LiAuIn2 (P-3m1)

This crystal was derived from LiAuSn2 (P-3m1; itself made from AuSn by substitution) by replacing Sn by In.

Method
We optimised the atoms and lattice with plane-wave LDA in VASP, keeping the symmetry. For comparison we relaxed it with the machine-learned potential PET-OMAD-S.

Computing times, on virtual CPUs of a shared server
Method | k-points | One run
LDA (VASP) | 9×9×7 | 68 s on 1 CPU
PET-OMAD-S | n/a | under 1 s on 1 CPU
One run is the wall time to compute the 4-atom cell from scratch, at fixed geometry with those k-points, plus any analysis of its bands, orbitals and charges, which differs between methods.

A machine-learned potential finds that this structure, once disturbed, distorts and gains at least 29 meV per atom. The density of states is a broadened average over interpolated bands, and can be 20% or more from the value at the Fermi level itself. The Fermi velocity is from interpolated bands, which at times puts it 10 to 20% too low.

Structure
The crystal is trigonal (P-3m1). Its primitive cell in POSCAR format:
LiAuIn2
1.0
4.286 0 0
-2.143 3.7118 0
0 0 5.2221
Li In Au
1 2 1
Direct
0 0 0
0.3333 0.6667 0.7431
0.6667 0.3333 0.2569
0 0 0.5

Stability
At 0 K, PET-OMAD-S finds almost no stiffness against one strain.

Properties
Method | Formation energy (eV/atom) | Volume per atom (Å³) | Density of states at E_F (states/eV per atom) | Mean Fermi velocity (10⁵ m/s)
LDA | −0.256 | 20.77 | 0.46 | 9.3
PET-OMAD-S | −0.224 | 22.06 | n/a | n/a

It has no band gap in LDA. Local-orbital BLYP in the program SIESTA disagrees on the volume per atom, giving 25.14 Å³.